Relaxed structures: ZrGePbO6

In ZrGePbO6, every Zr atom was replaced by Hf or W. Each began in the structure of ZrGePbO6, and the atoms and the lattice relaxed within its symmetry.

ZrGePbO6 (P2), unstable to distortion according to a learned potential, relaxed in PBEsol (VASP):
{"group": "P2", "cell": {"a": 5.831, "b": 6.51, "c": 5.965, "beta": 118.05}, "sites": [["Ge", "1d", 0.5, 0.6632, 0.5], ["O", "2e", 0.2036, 0.1677, 0.8076], ["O", "2e", 0.2149, 0.5138, 0.3683], ["O", "2e", 0.4652, 0.8154, 0.2463], ["Pb", "1b", 0, 0.3514, 0.5], ["Zr", "1c", 0.5, 0.9916, 0]]}

ZrGePbO6 (P2), unstable to distortion according to a learned potential, relaxed in PBE (CP2K):
{"group": "P2", "cell": {"a": 5.866, "b": 6.572, "c": 6.004, "beta": 117.86}, "sites": [["Ge", "1d", 0.5, 0.6636, 0.5], ["O", "2e", 0.2048, 0.1669, 0.8071], ["O", "2e", 0.2131, 0.515, 0.3676], ["O", "2e", 0.4636, 0.816, 0.2452], ["Pb", "1b", 0, 0.3492, 0.5], ["Zr", "1c", 0.5, 0.9916, 0]]}

HfGePbO6 (P2), unstable to distortion according to a learned potential, relaxed in PBEsol (VASP):
{"group": "P2", "cell": {"a": 5.83, "b": 6.474, "c": 5.925, "beta": 118.33}, "sites": [["Ge", "1d", 0.5, 0.6638, 0.5], ["Hf", "1c", 0.5, 0.9916, 0], ["O", "2e", 0.2029, 0.1661, 0.8109], ["O", "2e", 0.2142, 0.5139, 0.3677], ["O", "2e", 0.4638, 0.8172, 0.2447], ["Pb", "1b", 0, 0.3502, 0.5]]}

HfGePbO6 (P2), unstable to distortion according to a learned potential, relaxed in PBE (CP2K):
{"group": "P2", "cell": {"a": 5.847, "b": 6.513, "c": 5.947, "beta": 118.33}, "sites": [["Ge", "1d", 0.5, 0.6641, 0.5], ["Hf", "1c", 0.5, 0.9917, 0], ["O", "2e", 0.204, 0.1655, 0.8127], ["O", "2e", 0.2114, 0.5144, 0.3653], ["O", "2e", 0.463, 0.8184, 0.2433], ["Pb", "1b", 0, 0.3474, 0.5]]}

WGePbO6 (P2), unstable to distortion according to a learned potential, relaxed in PBE (CP2K):
{"group": "P2", "cell": {"a": 5.84, "b": 5.952, "c": 6.041, "beta": 104.26}, "sites": [["Ge", "1d", 0.5, 0.3622, 0.5], ["O", "2e", 0.0732, 0.8156, 0.74], ["O", "2e", 0.2608, 0.154, 0.496], ["O", "2e", 0.4229, 0.4841, 0.2367], ["Pb", "1c", 0.5, 0.7416, 0], ["W", "1b", 0, 0.9889, 0.5]]}

WGePbO6 (P2), held on the lattice of ZrGePbO6, relaxed in PBEsol (VASP):
{"group": "P2", "cell": {"a": 5.831, "b": 6.509, "c": 5.965, "beta": 118.05}, "sites": [["Ge", "1d", 0.5, 0.6579, 0.5], ["O", "2e", 0.2051, 0.5416, 0.3537], ["O", "2e", 0.2307, 0.1398, 0.899], ["O", "2e", 0.4757, 0.8327, 0.7284], ["Pb", "1b", 0, 0.3368, 0.5], ["W", "1c", 0.5, 0.977, 0]]}

WGePbO6 (P2), held on the lattice of ZrGePbO6, relaxed in PBE (CP2K):
{"group": "P2", "cell": {"a": 5.866, "b": 6.573, "c": 6.004, "beta": 117.88}, "sites": [["Ge", "1d", 0.5, 0.6587, 0.5], ["O", "2e", 0.2061, 0.5424, 0.3489], ["O", "2e", 0.2343, 0.1367, 0.9055], ["O", "2e", 0.4693, 0.8338, 0.7282], ["Pb", "1b", 0, 0.3386, 0.5], ["W", "1c", 0.5, 0.977, 0]]}
